Computed properties of InSc5N5Sb (P3m1)

InSc5N5Sb was built from GaAl5N5As (P3m1; itself made from AlN by substitution) by replacing Ga by In, then replacing As by Sb, then replacing Al by Sc.

The geometry is from rVV10 (our DFT code, 420 eV cutoff) under symmetry constraints.

Computing times, on virtual CPUs of a shared Intel Xeon (Granite Rapids) server
Method | k-points | One run
rVV10 (our DFT code) | 11×11×2 | 1.7 min on 1 CPU
r2SCAN+rVV10 (VASP) | 11×11×2 | not given
One run is the wall time to compute the 12-atom cell from scratch, at fixed geometry with those k-points, plus any analysis of its bands, orbitals and charges, which differs between methods.

The density of states is a broadened average over interpolated bands, and can be 20% or more from the value at the Fermi level itself. The geometry comes from the rVV10 functional, which tends to make lattice constants too large, by up to about 3%.

The crystal is trigonal (P3m1). Its primitive cell in extended XYZ format, in Å:
12
Lattice="-1.7779 -3.0794 0 3.5558 0 0 0 0 18.6201" pbc="T T T"
N 0 -2.053 4.533
N 1.778 -1.026 1.856
N 0 -2.053 12.596
N 0 -2.053 17.868
N 1.778 -1.026 15.255
Sc 0 -2.053 2.407
Sc 0 -2.053 10.543
Sc 1.778 -1.026 13.153
Sc 0 -2.053 15.774
Sc 1.778 -1.026 18.382
In 1.778 -1.026 5.278
Sb 1.778 -1.026 8.227

Property | rVV10
Formation energy (eV/atom) | −1.283
Volume per atom (Å³) | 16.99
Bulk modulus (GPa) | 109
Density of states within 0.4 eV of E_F (states/eV per atom) | 0.18
Shear modulus (GPa) | 35

It has no band gap in rVV10, and the states at the Fermi level are mainly Sc d and Sb p.